Computed properties of ZnSnCTe (I212121)

The starting structure is that of ZnSnP2 (I-42d), with P replaced by equal parts of C and Te in one ordered arrangement.

Method
VASP relaxed the cell in PBE, with PBE PAW potentials (C, Zn, Sn_d, Te), a 520 eV cutoff, Gaussian smearing of 0.02 eV. A copy was also relaxed with the machine-learned potential PET-OMat-S.

Computing times, on virtual CPUs of a shared server
Method | k-points | One run
PBE (VASP) | 7×7×7 | 3.9 min on 2 CPUs
PET-OMat-S | n/a | under 1 s on 1 CPU
One run is the wall time to compute the 8-atom cell from scratch, at fixed geometry with those k-points, plus any analysis of its bands, orbitals and charges, which differs between methods.

The formation energy's elemental references include diamond-cubic C.

Structure
The crystal is orthorhombic (I212121). Its primitive cell in fractional coordinates:
a, b, c = 7.183, 7.183, 7.183 Å; α, β, γ = 135.04°, 136.05°, 64.68°
C 0.75 0.9991 0.2491
C 0.25 0.5009 0.2509
Zn 0.9339 0.6839 0.25
Zn 0.5661 0.8161 0.75
Sn 0.4077 0.1577 0.25
Sn 0.0923 0.3423 0.75
Te 0.9587 0.75 0.7087
Te 0.5413 0.25 0.7913

Zn has 2 C at 2.08 and 2 Te at 2.85 Å; Sn has 2 C at 2.23 and 2 Te at 2.83 Å.

Properties
Method | Formation energy (eV/atom) | Volume per atom (Å³) | Bulk modulus (GPa)
PBE | 0.451 | 22.40 | n/a
PET-OMat-S | 0.442 | 22.41 | 64

It has no band gap in PBE.

Stability
At 0 K, PET-OMat-S finds no imaginary vibration in a supercell of 64 atoms. In PBE it is unstable against its elements.